Cd2SnGeO6 (R3)

Cd2SnGeO6 was derived from Zn2SnGeO6 (R3; itself made from ZnSnO3 by substitution) by replacing Zn by Cd.

How was it computed?
The geometry is from PBE (420 eV cutoff) under symmetry constraints. Single-point runs followed with the hybrid HSE06 and r2SCAN. Values from the machine-learned potential SevenNet-0 follow a separate relaxation.

Computing times, on virtual CPUs of a shared Intel Xeon (Granite Rapids) server
Method | k-points | One run
PBE | 7×7×7 | 3.3 min on 1 CPU
r2SCAN | 7×7×7 | 2.7 min on 1 CPU
HSE06 | 4×4×4 | 4 min on 2 CPUs
SevenNet-0 | n/a | under 1 s on 1 CPU
One run is the wall time to compute the 10-atom cell from scratch, at fixed geometry with those k-points, plus any analysis of its bands, orbitals and charges, which differs between methods.

Where are the atoms?
The crystal is trigonal, R3 (No. 146, hexagonal axes), with a = 5.379 Å, c = 15.158 Å. Its sites are O 9b (0.2979, 0.0248, 0.2400), 9b (0.3285, 0.2790, 0.0926); Cd 3a (0, 0, 0.6326), 3a (0, 0, 0.3681); Ge 3a (0, 0, 0.1575); Sn 3a (0, 0, 0.8441). Cd has 6 O at 2.22 to 2.56 Å; Sn has 6 O at 2.07 to 2.13 Å; Ge has 6 O at 1.92 to 1.98 Å.

What does the calculation predict?
Property | Method and value
Band gap (eV) | PBE gives 1.11, HSE06 gives 2.69, r2SCAN gives 1.69
Formation energy (eV/atom) | PBE gives −1.398, SevenNet-0 gives −1.462
Volume per atom (Å³) | PBE gives 12.66, SevenNet-0 gives 12.71
Bulk modulus (GPa) | SevenNet-0 gives 136
Harmonic-mean electron mass (m_e) | PBE gives 0.165

In PBE the gap is indirect; the valence edge is mainly O p; the conduction edge is mainly Cd s and O s.

What is known of its stability?
At 0 K, SevenNet-0 finds no imaginary vibration in a supercell of 80 atoms.